MgHgZn2S4 (P3m1)

The starting structure is that of ZnS (P6_3mc), with 1/4 of the Zn replaced by Mg and 1/4 of the Zn replaced by Hg in one ordered arrangement.

We optimised the atoms and lattice with plane-wave PBE in VASP, keeping the symmetry. We then ran the hybrid HSE06@PBE (GPAW) and GLLB-SC (GPAW) on the result. For comparison we relaxed it with the machine-learned potential PET-OMat-S.

Computing times, on virtual CPUs of a shared server
Method | k-points | One run
PBE (VASP) | 8×8×2 | not given
GLLB-SC (GPAW) | 8×8×2 | 50 s on 2 CPUs
HSE06@PBE (GPAW) | 4×4×1 | 70 s on 2 CPUs
PET-OMat-S | n/a | under 1 s on 1 CPU
One run is the wall time to compute the 8-atom cell from scratch, at fixed geometry with those k-points, plus any analysis of its bands, orbitals and charges, which differs between methods.

Spin-orbit coupling is left out of the properties listed below, though the crystal holds Hg. The formation energy's elemental references include the S8 molecule.

The crystal is trigonal (P3m1). Its primitive cell in POSCAR format:
MgHgZn2S4
1.0
-3.982 0 0
1.991 -3.4485 0
0 0 13.114
Mg S Zn Hg
1 4 2 1
Direct
0 0 0.7511
0.6667 0.3333 0.814
0 0 0.5629
0.6667 0.3333 0.3277
0 0 0.049
0.6667 0.3333 0.9937
0.6667 0.3333 0.5071
0 0 0.2444

Mg has 4 S at 2.44 to 2.47 Å; Zn has 4 S at 2.35 to 2.41 Å; Hg has 4 S at 2.55 to 2.56 Å.

At 0 K, PET-OMat-S finds no imaginary vibration in a supercell of 32 atoms.

Property | Method and value
Band gap (eV) | PBE gives 0.93, HSE06@PBE gives 1.87, GLLB-SC gives 2.00
Formation energy (eV/atom) | PBE gives −0.758, PET-OMat-S gives −0.768
Volume per atom (Å³) | PBE gives 22.51, PET-OMat-S gives 22.55
Bulk modulus (GPa) | PET-OMat-S gives 59
Harmonic-mean electron mass (m_e) | PBE gives 0.150
Harmonic-mean hole mass (m_e) | PBE gives 0.45

In PBE the gap is direct; the valence edge is mainly S p; the conduction edge is mainly S s, Zn s and Hg s.